Relaxed structures: Pb4SnS3Se2

In Pb4SnS3Se2, every Pb atom was replaced by Mg, Zn, Ge or Cd. Each began in the structure of Pb4SnS3Se2, and the atoms and the lattice relaxed within its symmetry.

Pb4SnS3Se2 (Imm2), relaxed in PBEsol:
{"group": "Imm2", "cell": {"a": 4.205, "b": 5.964, "c": 21.056}, "sites": [["Pb", "2a", 0, 0, 0.1943], ["Pb", "2a", 0, 0, 0.4014], ["Pb", "2a", 0, 0, 0.7997], ["Pb", "2a", 0, 0, 0.9988], ["S", "2b", 0, 0.5, 0.1985], ["S", "2b", 0, 0.5, 0.3992], ["S", "2b", 0, 0.5, 0.5984], ["Se", "2b", 0, 0.5, 0.0057], ["Se", "2b", 0, 0.5, 0.7988], ["Sn", "2a", 0, 0, 0.6053]]}

Mg4SnS3Se2 (Imm2), relaxed in r2SCAN:
{"group": "Imm2", "cell": {"a": 3.822, "b": 5.504, "c": 19.325}, "sites": [["Mg", "2a", 0, 0, 0.1968], ["Mg", "2a", 0, 0, 0.3948], ["Mg", "2a", 0, 0, 0.8059], ["Mg", "2a", 0, 0, 0.9951], ["S", "2b", 0, 0.5, 0.213], ["S", "2b", 0, 0.5, 0.4011], ["S", "2b", 0, 0.5, 0.6002], ["Se", "2b", 0, 0.5, 0.7971], ["Se", "2b", 0, 0.5, 0.9904], ["Sn", "2a", 0, 0, 0.6057]]}

Mg4SnS3Se2 (Imm2), relaxed in HSE06:
{"group": "Imm2", "cell": {"a": 3.817, "b": 5.497, "c": 19.295}, "sites": [["Mg", "2a", 0, 0, 0.1966], ["Mg", "2a", 0, 0, 0.3947], ["Mg", "2a", 0, 0, 0.806], ["Mg", "2a", 0, 0, 0.9949], ["S", "2b", 0, 0.5, 0.2131], ["S", "2b", 0, 0.5, 0.4012], ["S", "2b", 0, 0.5, 0.6002], ["Se", "2b", 0, 0.5, 0.797], ["Se", "2b", 0, 0.5, 0.9903], ["Sn", "2a", 0, 0, 0.6058]]}

Mg4SnS3Se2 (Imm2), relaxed in HISS:
{"group": "Imm2", "cell": {"a": 3.813, "b": 5.49, "c": 19.27}, "sites": [["Mg", "2a", 0, 0, 0.1968], ["Mg", "2a", 0, 0, 0.3948], ["Mg", "2a", 0, 0, 0.8058], ["Mg", "2a", 0, 0, 0.9947], ["S", "2b", 0, 0.5, 0.2129], ["S", "2b", 0, 0.5, 0.4011], ["S", "2b", 0, 0.5, 0.6005], ["Se", "2b", 0, 0.5, 0.7972], ["Se", "2b", 0, 0.5, 0.9904], ["Sn", "2a", 0, 0, 0.6057]]}

Zn4SnS3Se2 (Imm2), unstable to distortion according to a learned potential, relaxed in PBEsol:
{"group": "Imm2", "cell": {"a": 3.714, "b": 5.266, "c": 18.595}, "sites": [["S", "2b", 0, 0.5, 0.2116], ["S", "2b", 0, 0.5, 0.4006], ["S", "2b", 0, 0.5, 0.6017], ["Se", "2b", 0, 0.5, 0.7976], ["Se", "2b", 0, 0.5, 0.9911], ["Sn", "2a", 0, 0, 0.6066], ["Zn", "2a", 0, 0, 0.1965], ["Zn", "2a", 0, 0, 0.3934], ["Zn", "2a", 0, 0, 0.8086], ["Zn", "2a", 0, 0, 0.9923]]}

Ge4SnS3Se2 (Imm2), unstable to distortion according to a learned potential, relaxed in r2SCAN (doubtful: it relaxed to a cell whose proportions differ from the given one's by over 8%):
{"group": "Imm2", "cell": {"a": 3.803, "b": 5.632, "c": 21.454}, "sites": [["Ge", "2a", 0, 0, 0.193], ["Ge", "2a", 0, 0, 0.3904], ["Ge", "2a", 0, 0, 0.7891], ["Ge", "2a", 0, 0, 0.9827], ["S", "2b", 0, 0.5, 0.2142], ["S", "2b", 0, 0.5, 0.4083], ["S", "2b", 0, 0.5, 0.6181], ["Se", "2b", 0, 0.5, 0.0012], ["Se", "2b", 0, 0.5, 0.8084], ["Sn", "2a", 0, 0, 0.5945]]}

Ge4SnS3Se2 (Imm2), unstable to distortion according to a learned potential, relaxed in HSE06:
{"group": "Imm2", "cell": {"a": 3.818, "b": 5.627, "c": 21.219}, "sites": [["Ge", "2a", 0, 0, 0.1933], ["Ge", "2a", 0, 0, 0.391], ["Ge", "2a", 0, 0, 0.79], ["Ge", "2a", 0, 0, 0.983], ["S", "2b", 0, 0.5, 0.214], ["S", "2b", 0, 0.5, 0.4079], ["S", "2b", 0, 0.5, 0.6173], ["Se", "2b", 0, 0.5, 0.0004], ["Se", "2b", 0, 0.5, 0.8077], ["Sn", "2a", 0, 0, 0.5953]]}

Ge4SnS3Se2 (Imm2), unstable to distortion according to a learned potential, relaxed in HISS (doubtful: it relaxed to a cell whose proportions differ from the given one's by over 8%):
{"group": "Imm2", "cell": {"a": 3.751, "b": 5.65, "c": 21.706}, "sites": [["Ge", "2a", 0, 0, 0.1922], ["Ge", "2a", 0, 0, 0.3894], ["Ge", "2a", 0, 0, 0.7886], ["Ge", "2a", 0, 0, 0.9821], ["S", "2b", 0, 0.5, 0.2154], ["S", "2b", 0, 0.5, 0.4092], ["S", "2b", 0, 0.5, 0.6189], ["Se", "2b", 0, 0.5, 0.002], ["Se", "2b", 0, 0.5, 0.8092], ["Sn", "2a", 0, 0, 0.5931]]}

Cd4SnS3Se2 (Imm2), relaxed in r2SCAN:
{"group": "Imm2", "cell": {"a": 3.968, "b": 5.621, "c": 19.823}, "sites": [["Cd", "2a", 0, 0, 0.1957], ["Cd", "2a", 0, 0, 0.3971], ["Cd", "2a", 0, 0, 0.8044], ["Cd", "2a", 0, 0, 0.9964], ["S", "2b", 0, 0.5, 0.206], ["S", "2b", 0, 0.5, 0.4003], ["S", "2b", 0, 0.5, 0.6003], ["Se", "2b", 0, 0.5, 0.7976], ["Se", "2b", 0, 0.5, 0.9962], ["Sn", "2a", 0, 0, 0.6059]]}

Cd4SnS3Se2 (Imm2), relaxed in HSE06:
{"group": "Imm2", "cell": {"a": 3.966, "b": 5.637, "c": 19.814}, "sites": [["Cd", "2a", 0, 0, 0.1953], ["Cd", "2a", 0, 0, 0.3972], ["Cd", "2a", 0, 0, 0.804], ["Cd", "2a", 0, 0, 0.996], ["S", "2b", 0, 0.5, 0.2071], ["S", "2b", 0, 0.5, 0.4007], ["S", "2b", 0, 0.5, 0.6005], ["Se", "2b", 0, 0.5, 0.7975], ["Se", "2b", 0, 0.5, 0.9956], ["Sn", "2a", 0, 0, 0.6061]]}

Cd4SnS3Se2 (Imm2), relaxed in HISS:
{"group": "Imm2", "cell": {"a": 3.951, "b": 5.628, "c": 19.752}, "sites": [["Cd", "2a", 0, 0, 0.1953], ["Cd", "2a", 0, 0, 0.3972], ["Cd", "2a", 0, 0, 0.8038], ["Cd", "2a", 0, 0, 0.9958], ["S", "2b", 0, 0.5, 0.2077], ["S", "2b", 0, 0.5, 0.401], ["S", "2b", 0, 0.5, 0.6007], ["Se", "2b", 0, 0.5, 0.7975], ["Se", "2b", 0, 0.5, 0.995], ["Sn", "2a", 0, 0, 0.606]]}

Cd4SnS3Se2 (Imm2), held on the lattice of Pb4SnS3Se2, relaxed in PBEsol:
{"group": "Imm2", "cell": {"a": 4.205, "b": 5.964, "c": 21.055}, "sites": [["Cd", "2a", 0, 0, 0.1904], ["Cd", "2a", 0, 0, 0.3938], ["Cd", "2a", 0, 0, 0.7848], ["Cd", "2a", 0, 0, 0.9744], ["S", "2b", 0, 0.5, 0.214], ["S", "2b", 0, 0.5, 0.4082], ["S", "2b", 0, 0.5, 0.6195], ["Se", "2b", 0, 0.5, 0.0032], ["Se", "2b", 0, 0.5, 0.811], ["Sn", "2a", 0, 0, 0.6006]]}

Cd4SnS3Se2 (Imm2), held on the lattice of Pb4SnS3Se2, relaxed in r2SCAN:
{"group": "Imm2", "cell": {"a": 4.256, "b": 6.038, "c": 21.315}, "sites": [["Cd", "2a", 0, 0, 0.1878], ["Cd", "2a", 0, 0, 0.3912], ["Cd", "2a", 0, 0, 0.7834], ["Cd", "2a", 0, 0, 0.9754], ["S", "2b", 0, 0.5, 0.2167], ["S", "2b", 0, 0.5, 0.4116], ["S", "2b", 0, 0.5, 0.6189], ["Se", "2b", 0, 0.5, 0.0051], ["Se", "2b", 0, 0.5, 0.8123], ["Sn", "2a", 0, 0, 0.5976]]}

Cd4SnS3Se2 (Imm2), held on the lattice of Pb4SnS3Se2, relaxed in HSE06:
{"group": "Imm2", "cell": {"a": 4.252, "b": 6.033, "c": 21.298}, "sites": [["Cd", "2a", 0, 0, 0.1864], ["Cd", "2a", 0, 0, 0.3908], ["Cd", "2a", 0, 0, 0.7817], ["Cd", "2a", 0, 0, 0.9745], ["S", "2b", 0, 0.5, 0.2164], ["S", "2b", 0, 0.5, 0.4127], ["S", "2b", 0, 0.5, 0.6198], ["Se", "2b", 0, 0.5, 0.0064], ["Se", "2b", 0, 0.5, 0.8136], ["Sn", "2a", 0, 0, 0.5978]]}

Cd4SnS3Se2 (Imm2), held on the lattice of Pb4SnS3Se2, relaxed in HISS:
{"group": "Imm2", "cell": {"a": 4.24, "b": 6.015, "c": 21.235}, "sites": [["Cd", "2a", 0, 0, 0.1856], ["Cd", "2a", 0, 0, 0.3898], ["Cd", "2a", 0, 0, 0.7816], ["Cd", "2a", 0, 0, 0.9747], ["S", "2b", 0, 0.5, 0.2173], ["S", "2b", 0, 0.5, 0.4134], ["S", "2b", 0, 0.5, 0.6196], ["Se", "2b", 0, 0.5, 0.0069], ["Se", "2b", 0, 0.5, 0.8138], ["Sn", "2a", 0, 0, 0.5973]]}
